Trigonal Ba3S2Se from first principles

This crystal was modelled from Pb3S2Se (P-3m1; itself made from PbS by substitution) by replacing Pb by Ba.

Method
Structure relaxed by PBEsol in our DFT code. Also run on that structure: the hybrid HSE06 (VASP) and the hybrid HISS+SOC (our DFT code).

Computing times, on virtual CPUs of a shared AMD EPYC server
Method | k-points | One run
PBEsol (our DFT code) | 7×7×3 | 14 s on 1 CPU
r2SCAN (our DFT code) | 7×7×3 | 27 s on 1 CPU
rMGGAC (VASP) | 7×7×3 | not given
HISS+SOC (our DFT code) | 4×4×2 | 3.6 min on 2 CPUs
HSE06 (VASP) | 4×4×2 | not given
One run is the wall time to compute the 6-atom cell from scratch, at fixed geometry with those k-points, plus any analysis of its bands, orbitals and charges, which differs between methods.

The formation energy's elemental references include the S8 molecule. For the thermal conductivity, force constants were fitted to randomly displaced supercells, with k-meshes of their own, for the phonons' Boltzmann equation with three-phonon, four-phonon and isotope scattering. The crystal is perfect, ordered and at its 0 K volume, and conduction and scattering by electrons are left out. With r2SCAN or PBEsol, half of about 90 measured crystals came within a fifth and nine in ten within a factor of 2, not counting the softest and most anharmonic, for which no value is given. A random alloy can conduct several times less than an ordered one, and tens of times less if its masses differ widely. A learned potential lacks long-range dipole forces, and is typically 10 to 25% from DFT. HISS is a doubly range-separated hybrid on PBE, with exact exchange only at middle range.

Structure
The crystal is trigonal, P-3m1 (No. 164), with a = 4.526 Å, c = 11.096 Å. Its sites are S 2d (1/3, 2/3, 0.3370); Se 1a (0, 0, 0); Ba 2d (2/3, 1/3, 0.1741), 1b (0, 0, 1/2).

Properties
Property | Method and value
Band gap (eV) | PBEsol gives 1.91, HSE06 gives 2.92, HISS+SOC gives 3.08
Formation energy (eV/atom) | PBEsol gives −2.128
Volume per atom (Å³) | PBEsol gives 32.81
Mean lattice thermal conductivity at 300 K (W/(m K)) | PBEsol gives 4.07

In PBEsol the gap is indirect; the valence edge is mainly Se p and S p; the conduction edge is mainly Ba d.

Stability
At 0 K, PBEsol finds no imaginary vibration at the zone centre.